Relaxed structures: CsNaTlBi

In CsNaTlBi, one Bi atom in 8 was replaced by Se or Sn. All runs used one cell of 32 atoms, in which the atoms and the lattice relaxed.

CsNaTlBi (R3m), relaxed in PBEsol:
{"group": "R3m", "cell": {"a": 5.279, "c": 20.171}, "sites": [["Bi", "3a", 0, 0, 0.2019], ["Cs", "3a", 0, 0, 0.0009], ["Na", "3a", 0, 0, 0.5213], ["Tl", "3a", 0, 0, 0.7913]]}

CsNaTlBi (R3m), relaxed in r2SCAN+D3(BJ)-ATM:
{"group": "R3m", "cell": {"a": 5.28, "c": 20.438}, "sites": [["Bi", "3a", 0, 0, 0.7977], ["Cs", "3a", 0, 0, 0.999], ["Na", "3a", 0, 0, 0.4786], ["Tl", "3a", 0, 0, 0.2093]]}

CsNaTlBi (R3m), relaxed in HSE06:
{"group": "R3m", "cell": {"a": 5.335, "c": 20.837}, "sites": [["Bi", "3a", 0, 0, 0.1993], ["Cs", "3a", 0, 0, 0.9996], ["Na", "3a", 0, 0, 0.5257], ["Tl", "3a", 0, 0, 0.7909]]}

Se substituting for Bi in CsNaTlBi (R3m), 1 in 8, spin-polarized, relaxed in r2SCAN:
{"group": "R3m", "cell": {"a": 10.523, "c": 41.549}, "sites": [["Bi", "3a", 0, 0, 0.1007], ["Bi", "9b", 0.0015, 0.5008, 0.6026], ["Bi", "9b", 0.0018, 0.5009, 0.0994], ["Cs", "3a", 0, 0, 0.5046], ["Cs", "3a", 0, 0, 0.9995], ["Cs", "9b", 0.0117, 0.5059, 0.4979], ["Cs", "9b", 0.1825, 0.3649, 0.3323], ["Na", "3a", 0, 0, 0.2883], ["Na", "3a", 0, 0, 0.7573], ["Na", "9b", 0.0374, 0.5187, 0.2573], ["Na", "9b", 0.1675, 0.3351, 0.0938], ["Se", "3a", 0, 0, 0.6079], ["Tl", "3a", 0, 0, 0.392], ["Tl", "3a", 0, 0, 0.898], ["Tl", "9b", 0.0885, 0.5443, 0.8927], ["Tl", "9b", 0.1693, 0.3386, 0.7284]]}

Se substituting for Bi in CsNaTlBi (R3m), 1 in 8, spin-polarized, relaxed in PBEsol:
{"group": "R3m", "cell": {"a": 10.464, "c": 40.17}, "sites": [["Bi", "3a", 0, 0, 0.103], ["Bi", "9b", 0.0016, 0.5008, 0.6032], ["Bi", "9b", 0.0017, 0.5009, 0.099], ["Cs", "3a", 0, 0, 0.0003], ["Cs", "3a", 0, 0, 0.5057], ["Cs", "9b", 0.0164, 0.5082, 0.4985], ["Cs", "9b", 0.1857, 0.3713, 0.3314], ["Na", "3a", 0, 0, 0.2921], ["Na", "3a", 0, 0, 0.7565], ["Na", "9b", 0.0344, 0.5172, 0.2552], ["Na", "9b", 0.1676, 0.3352, 0.0948], ["Se", "3a", 0, 0, 0.6042], ["Tl", "3a", 0, 0, 0.3909], ["Tl", "3a", 0, 0, 0.8991], ["Tl", "9b", 0.0906, 0.5453, 0.8925], ["Tl", "9b", 0.1702, 0.3405, 0.7286]]}

Se substituting for Bi in CsNaTlBi (R3m), 1 in 8, spin-polarized, relaxed in r2SCAN+D3(BJ)-ATM:
{"group": "R3m", "cell": {"a": 10.459, "c": 40.894}, "sites": [["Bi", "3a", 0, 0, 0.8983], ["Bi", "9b", 0.1675, 0.335, 0.7299], ["Bi", "9b", 0.1678, 0.3355, 0.2339], ["Cs", "3a", 0, 0, 0.0001], ["Cs", "3a", 0, 0, 0.4943], ["Cs", "9b", 0.0352, 0.5176, 0.0014], ["Cs", "9b", 0.1738, 0.3475, 0.8351], ["Na", "3a", 0, 0, 0.2432], ["Na", "3a", 0, 0, 0.7095], ["Na", "9b", 0.0018, 0.5009, 0.2394], ["Na", "9b", 0.1841, 0.3681, 0.077], ["Se", "3a", 0, 0, 0.3946], ["Tl", "3a", 0, 0, 0.1018], ["Tl", "3a", 0, 0, 0.6091], ["Tl", "9b", 0.0063, 0.5032, 0.6052], ["Tl", "9b", 0.2113, 0.4226, 0.4407]]}

Se substituting for Bi in CsNaTlBi (R3m), 1 in 8, spin-polarized, relaxed in HSE06:
{"group": "R3m", "cell": {"a": 10.556, "c": 42.101}, "sites": [["Bi", "3a", 0, 0, 0.0991], ["Bi", "9b", 0.0008, 0.5004, 0.6014], ["Bi", "9b", 0.0014, 0.5007, 0.0986], ["Cs", "3a", 0, 0, 0.5021], ["Cs", "3a", 0, 0, 0.9983], ["Cs", "9b", 0.0115, 0.5058, 0.4971], ["Cs", "9b", 0.1808, 0.3616, 0.3321], ["Na", "3a", 0, 0, 0.2875], ["Na", "3a", 0, 0, 0.7586], ["Na", "9b", 0.0412, 0.5206, 0.2587], ["Na", "9b", 0.1676, 0.3352, 0.0962], ["Se", "3a", 0, 0, 0.6114], ["Tl", "3a", 0, 0, 0.3926], ["Tl", "3a", 0, 0, 0.8978], ["Tl", "9b", 0.0904, 0.5452, 0.8922], ["Tl", "9b", 0.1695, 0.339, 0.7283]]}

Sn substituting for Bi in CsNaTlBi (R3m), 1 in 8, spin-polarized, relaxed in r2SCAN:
{"group": "R3m", "cell": {"a": 10.615, "c": 41.457}, "sites": [["Bi", "3a", 0, 0, 0.1005], ["Bi", "9b", 0.1667, 0.3335, 0.434], ["Bi", "9b", 0.1672, 0.3344, 0.9346], ["Cs", "3a", 0, 0, 0.0008], ["Cs", "3a", 0, 0, 0.499], ["Cs", "9b", 0.0054, 0.5027, 0.0004], ["Cs", "9b", 0.1677, 0.3353, 0.8345], ["Na", "3a", 0, 0, 0.2539], ["Na", "3a", 0, 0, 0.7618], ["Na", "9b", 0.0007, 0.5003, 0.7607], ["Na", "9b", 0.1676, 0.3353, 0.5952], ["Sn", "3a", 0, 0, 0.5972], ["Tl", "3a", 0, 0, 0.3959], ["Tl", "3a", 0, 0, 0.8961], ["Tl", "9b", 0.0012, 0.5006, 0.3955], ["Tl", "9b", 0.1712, 0.3424, 0.2307]]}

Sn substituting for Bi in CsNaTlBi (R3m), 1 in 8, spin-polarized, relaxed in PBEsol:
{"group": "R3m", "cell": {"a": 10.532, "c": 40.505}, "sites": [["Bi", "3a", 0, 0, 0.8993], ["Bi", "9b", 0.0002, 0.5001, 0.8993], ["Bi", "9b", 0.0019, 0.5009, 0.3987], ["Cs", "3a", 0, 0, 0.5012], ["Cs", "3a", 0, 0, 0.9991], ["Cs", "9b", 0.0013, 0.5006, 0.4987], ["Cs", "9b", 0.1704, 0.3407, 0.333], ["Na", "3a", 0, 0, 0.2383], ["Na", "3a", 0, 0, 0.7486], ["Na", "9b", 0.0012, 0.5006, 0.7371], ["Na", "9b", 0.1671, 0.3342, 0.5728], ["Sn", "3a", 0, 0, 0.4027], ["Tl", "3a", 0, 0, 0.1039], ["Tl", "3a", 0, 0, 0.604], ["Tl", "9b", 0.0108, 0.5054, 0.1028], ["Tl", "9b", 0.1673, 0.3346, 0.938]]}

Sn substituting for Bi in CsNaTlBi (R3m), 1 in 8, spin-polarized, relaxed in r2SCAN+D3(BJ)-ATM:
{"group": "R3m", "cell": {"a": 10.545, "c": 40.96}, "sites": [["Bi", "3a", 0, 0, 0.1009], ["Bi", "9b", 0.1668, 0.3335, 0.4342], ["Bi", "9b", 0.1674, 0.3347, 0.935], ["Cs", "3a", 0, 0, 0.0009], ["Cs", "3a", 0, 0, 0.4991], ["Cs", "9b", 0.0054, 0.5027, 0.0004], ["Cs", "9b", 0.1676, 0.3352, 0.8347], ["Na", "3a", 0, 0, 0.253], ["Na", "3a", 0, 0, 0.7616], ["Na", "9b", 0.0007, 0.5003, 0.7606], ["Na", "9b", 0.1676, 0.3353, 0.5953], ["Sn", "3a", 0, 0, 0.5974], ["Tl", "3a", 0, 0, 0.3956], ["Tl", "3a", 0, 0, 0.8959], ["Tl", "9b", 0.001, 0.5005, 0.3952], ["Tl", "9b", 0.1714, 0.3427, 0.2303]]}

Sn substituting for Bi in CsNaTlBi (R3m), 1 in 8, spin-polarized, relaxed in HSE06:
{"group": "R3m", "cell": {"a": 10.656, "c": 41.743}, "sites": [["Bi", "3a", 0, 0, 0.9008], ["Bi", "9b", 0.0001, 0.5, 0.9004], ["Bi", "9b", 0.0006, 0.5003, 0.3997], ["Cs", "3a", 0, 0, 0.5019], ["Cs", "3a", 0, 0, 0.9999], ["Cs", "9b", 0.0027, 0.5014, 0.4993], ["Cs", "9b", 0.1707, 0.3414, 0.3337], ["Na", "3a", 0, 0, 0.2359], ["Na", "3a", 0, 0, 0.7443], ["Na", "9b", 0.0015, 0.5007, 0.7362], ["Na", "9b", 0.1671, 0.3342, 0.5705], ["Sn", "3a", 0, 0, 0.4036], ["Tl", "3a", 0, 0, 0.1042], ["Tl", "3a", 0, 0, 0.6042], ["Tl", "9b", 0.0094, 0.5047, 0.1032], ["Tl", "9b", 0.1676, 0.3351, 0.9382]]}
